Relaxed structures: TiAu3Zn3

Films of TiAu3Zn3 were cut with (0001) or (10-11) faces. Each has the bulk's composition, and bare surfaces. Indices refer to the conventional cell of the ordered crystal (R-3). The in-plane lattice was held at the bulk's, and all atoms relaxed.

TiAu3Zn3 (R-3), spin-polarized, relaxed in r2SCAN (doubtful):
{"group": "R-3", "cell": {"a": 6.727, "c": 18.097}, "sites": [["Au", "18f", 0.0139, 0.7558, 0.5639], ["Ti", "6c", 0, 0, 0.1611], ["Zn", "18f", 0.034, 0.6094, 0.3755]]}

The (0001) surface of TiAu3Zn3 (R-3), 12.0 Å film, spin-polarized, relaxed in PBEsol:
28
Lattice="6.6548 0 0 -3.3274 5.7633 0 0 0 24.7799" pbc="T T F"
Ti 3.327 1.921 7.414
Au -0.948 2.617 7.678
Au 1.535 3.634 7.678
Au -0.587 5.276 7.678
Zn 5.164 0.22 8.536
Zn 0.936 1.181 8.536
Zn 3.882 4.362 8.536
Zn 2.784 0.286 10.176
Zn 5.015 2.268 10.176
Zn 2.183 3.209 10.176
Au 0.713 1.483 11.227
Au -2.399 4.404 11.227
Au 1.686 5.639 11.227
Ti 0 3.842 12.277
Ti 3.327 1.921 12.503
Au 1.641 0.124 13.553
Au 5.727 1.359 13.553
Au 2.614 4.28 13.553
Zn 1.144 2.554 14.604
Zn -1.688 3.495 14.604
Zn 0.543 5.477 14.604
Zn -0.555 1.401 16.244
Zn 2.392 4.582 16.244
Zn -1.837 5.543 16.244
Au 3.915 0.487 17.102
Au 1.792 2.129 17.102
Au 4.275 3.147 17.102
Ti 0 3.842 17.366

The (0001) surface of TiAu3Zn3 (R-3), 12.0 Å film, spin-polarized, relaxed in r2SCAN (doubtful):
28
Lattice="6.727 0 0 -3.3635 5.8258 0 0 0 24.7799" pbc="T T F"
Ti 3.364 1.942 7.044
Au -0.98 2.643 7.643
Au 1.565 3.656 7.643
Au -0.585 5.353 7.643
Zn 5.195 0.249 8.469
Zn 0.982 1.202 8.469
Zn 3.914 4.374 8.469
Zn 2.763 0.033 10.186
Zn 5.317 2.376 10.186
Zn 2.011 3.417 10.186
Au 0.833 1.457 11.203
Au -2.518 4.376 11.203
Au 1.685 5.819 11.203
Ti 3.364 1.942 12.381
Ti 0 3.884 12.399
Au 1.678 0.007 13.577
Au 5.882 1.45 13.577
Au 2.53 4.369 13.577
Zn 1.353 2.409 14.594
Zn -1.953 3.45 14.594
Zn 0.601 5.793 14.594
Zn -0.55 1.451 16.311
Zn 2.382 4.623 16.311
Zn -1.831 5.577 16.311
Au 3.948 0.473 17.137
Au 1.799 2.17 17.137
Au 4.344 3.183 17.137
Ti 0 3.884 17.736

The (10-11) surface of TiAu3Zn3 (R-3), 11.0 Å film, spin-polarized, relaxed in PBEsol:
28
Lattice="7.1285 0.0005 0 -3.1067 5.8852 0 0 0 23.1382" pbc="T T F"
Au 0.017 2.362 7.136
Au 2.757 3.206 7.327
Zn -1.933 4.173 7.445
Zn 3.3 5.786 7.49
Au 0.695 5.064 7.689
Zn 4.64 1.644 8.025
Ti 1.868 0.835 8.229
Ti -0.376 3.185 9.528
Zn 2.31 4.098 9.818
Au -2.24 4.902 10.052
Au 5.909 0.797 10.309
Zn 0.311 5.745 10.382
Au 1.579 1.756 10.701
Zn 4.156 2.527 10.922
Zn 0.78 3.841 12.216
Au 3.357 4.612 12.437
Zn 4.625 0.623 12.756
Au -0.973 5.572 12.83
Au 0.048 1.466 13.086
Zn 2.626 2.27 13.321
Ti 5.312 3.183 13.611
Ti 3.068 5.533 14.909
Zn 0.296 4.724 15.114
Au 4.241 1.304 15.45
Zn 1.636 0.582 15.649
Zn -0.259 2.195 15.694
Au 2.179 3.162 15.812
Au 4.919 4.007 16.002
